Cubic Ba2SnBiO6 from first principles

The starting structure is a calculated one from the Alexandria database (agm002299564).

Method
We optimised the atoms and lattice with plane-wave r2SCAN in VASP, keeping the symmetry. For comparison we relaxed it with PBEsol (VASP) and the machine-learned potential MACE-MPA-0.

Computing times, on virtual CPUs of a shared Intel Xeon server
Method | k-points | One run
r2SCAN (VASP) | 7×7×7 | not given
r2SCAN (GPAW) | 7×7×7 | 7.2 min on 8 CPUs
PBEsol (VASP) | 7×7×7 | not given
TPSS (VASP) | 7×7×7 | not given
OFR2 (VASP) | 7×7×7 | not given
HSE06 (VASP) | 6×6×6 | not given
N12-SX (VASP) | 6×6×6 | not given
MACE-MPA-0 | n/a | under 1 s on 1 CPU
One run is the wall time to compute the 10-atom cell from scratch, at fixed geometry with those k-points, plus any analysis of its bands, orbitals and charges, which differs between methods. HSE06 (VASP) takes its exact exchange from every second k-point along each axis. N12-SX (VASP) takes its exact exchange from every second k-point along each axis.

The density of states is a broadened average over interpolated bands, and can be 20% or more from the value at the Fermi level itself.

Structure
The crystal is cubic (Fm-3m). Its primitive cell in JSON:
{"lattice_angstrom": [[0.0, 4.2616, 4.2616], [4.2616, 0.0, 4.2616], [4.2616, 4.2616, 0.0]], "species": ["O", "O", "O", "O", "O", "O", "Sn", "Ba", "Ba", "Bi"], "fractional": [[0.7423, 0.2577, 0.2577], [0.2577, 0.7423, 0.7423], [0.2577, 0.7423, 0.2577], [0.7423, 0.2577, 0.7423], [0.2577, 0.2577, 0.7423], [0.7423, 0.7423, 0.2577], [0.5, 0.5, 0.5], [0.25, 0.25, 0.25], [0.75, 0.75, 0.75], [0.0, 0.0, 0.0]]}

Stability
At 0 K, PBEsol finds it unstable, with imaginary vibration at the zone centre (down to 102i cm⁻¹).

Properties
Property | r2SCAN | PBEsol | MACE-MPA-0
Formation energy (eV/atom) | −2.238 | −2.115 | −2.135
Volume per atom (Å³) | 15.48 | 15.31 | 16.01
Bulk modulus (GPa) | n/a | 133 | 113
Density of states at E_F (states/eV per atom) | 0.11 | 0.11 | n/a
Shear modulus (GPa) | n/a | 75 | 66
Debye temperature from elasticity (K) | n/a | 421 | 398

It has no band gap in r2SCAN, and the states at the Fermi level are mainly O p and Bi s. It has none in HSE06 or N12-SX either.